Relaxed structures: Cs2Ca2PAs

In Cs2Ca2PAs, a fraction x of the P atoms was replaced by Sb. Every composition used one cell of 12 atoms with 2 of these sites, and the atoms and the lattice relaxed.

Cs2Ca2PAs (P4mm), relaxed in optPBE-vdW (VASP):
{"group": "P4mm", "cell": {"a": 5.135, "c": 8.243}, "sites": [["As", "1a", 0, 0, 0.4514], ["Ca", "2c", 0, 0.5, 0.6354], ["Cs", "1a", 0, 0, 0.0021], ["Cs", "1b", 0.5, 0.5, 0.2571], ["P", "1b", 0.5, 0.5, 0.8033]]}

Cs2Ca2PAs (P4mm), relaxed in LDA (CP2K):
{"group": "P4mm", "cell": {"a": 5.016, "c": 7.936}, "sites": [["As", "1b", 0.5, 0.5, 0.4485], ["Ca", "2c", 0, 0.5, 0.6346], ["Cs", "1a", 0, 0, 0.2594], ["Cs", "1b", 0.5, 0.5, 0.0008], ["P", "1a", 0, 0, 0.8067]]}

Cs4Ca4SbPAs2 (I4mm), relaxed in PBEsol (our DFT code):
{"group": "I4mm", "cell": {"a": 7.317, "c": 16.493}, "sites": [["As", "4b", 0, 0.5, 0.2266], ["Ca", "8c", 0.2443, 0.2443, 0.8136], ["Cs", "2a", 0, 0, 0.1261], ["Cs", "2a", 0, 0, 0.6371], ["Cs", "4b", 0, 0.5, 0.0019], ["P", "2a", 0, 0, 0.8951], ["Sb", "2a", 0, 0, 0.4148]]}

Cs4Ca4SbPAs2 (I4mm), relaxed in optPBE-vdW (VASP):
{"group": "I4mm", "cell": {"a": 7.403, "c": 16.892}, "sites": [["As", "4b", 0, 0.5, 0.2268], ["Ca", "8c", 0.2441, 0.2441, 0.8137], ["Cs", "2a", 0, 0, 0.1264], ["Cs", "2a", 0, 0, 0.6368], ["Cs", "4b", 0, 0.5, 0.0019], ["P", "2a", 0, 0, 0.8946], ["Sb", "2a", 0, 0, 0.4144]]}

Cs4Ca4SbPAs2 (I4mm), relaxed in LDA (CP2K):
{"group": "I4mm", "cell": {"a": 7.226, "c": 16.265}, "sites": [["As", "4b", 0, 0.5, 0.2255], ["Ca", "8c", 0.2447, 0.2447, 0.8134], ["Cs", "2a", 0, 0, 0.1273], ["Cs", "2a", 0, 0, 0.6384], ["Cs", "4b", 0, 0.5, 0.0012], ["P", "2a", 0, 0, 0.8967], ["Sb", "2a", 0, 0, 0.4151]]}

Cs2Ca2SbAs (P4mm), relaxed in optPBE-vdW (VASP):
{"group": "P4mm", "cell": {"a": 5.312, "c": 8.623}, "sites": [["As", "1b", 0.5, 0.5, 0.455], ["Ca", "2c", 0, 0.5, 0.6201], ["Cs", "1a", 0, 0, 0.266], ["Cs", "1b", 0.5, 0.5, 0.0032], ["Sb", "1a", 0, 0, 0.8202]]}
